Tetragonal SrAuCoSb2 from first principles

This crystal was built from SrAuCoAs2 (I-4m2; itself made from SrPd2As2 by substitution) by replacing As by Sb.

How was it computed?
The geometry is from PBEsol (VASP, 450 eV cutoff) under symmetry constraints. Single-point runs followed with TPSS (VASP). Values from the machine-learned potential SevenNet-0 follow a separate relaxation.

Computing times, on virtual CPUs of a shared server
Method | k-points | One run
PBEsol (VASP) | 9×9×9 | 3.5 min on 2 CPUs
TPSS (VASP) | 9×9×9 | 15 min on 4 CPUs
SevenNet-0 | n/a | under 1 s on 1 CPU
One run is the wall time to compute the 5-atom cell from scratch, at fixed geometry with those k-points, plus any analysis of its bands, orbitals and charges, which differs between methods.

A machine-learned potential finds that this structure, once disturbed, distorts and gains at least 52 meV per atom. The density of states is a broadened average over interpolated bands, and can be 20% or more from the value at the Fermi level itself. Bulk SrAuCoSb2 was computed with parallel spins. At its relaxed geometry under PBEsol, the lower of two antiparallel starts ends within 15 meV per magnetic atom, so the true order is left open.

Where are the atoms?
The crystal is tetragonal (I-4m2). Its primitive cell in extended XYZ format, in Å:
5
Lattice="0 -4.5174 0 -4.5174 0 0 2.2587 -2.2587 -5.6554" pbc="T T T"
Co 0 -2.259 -2.828
Sb 0 -4.517 -4.182
Sb -2.259 -2.259 -1.473
Sr 0 0 0
Au -2.259 -4.517 -2.828

What does the calculation predict?
Method | Formation energy (eV/atom) | Spin moment per atom (μB) | Volume per atom (Å³) | Density of states at E_F (states/eV per atom)
PBEsol | −0.304 | 0.17 | 23.08 | 0.83
SevenNet-0 | −0.356 | n/a | 24.43 | n/a
TPSS | n/a | 0.24 | n/a | 0.74

It has no band gap in PBEsol, and the states at the Fermi level are mainly Co d.

What is known of its stability?
At 0 K, SevenNet-0 finds it unstable, with imaginary vibration at the zone centre (down to 48i cm⁻¹).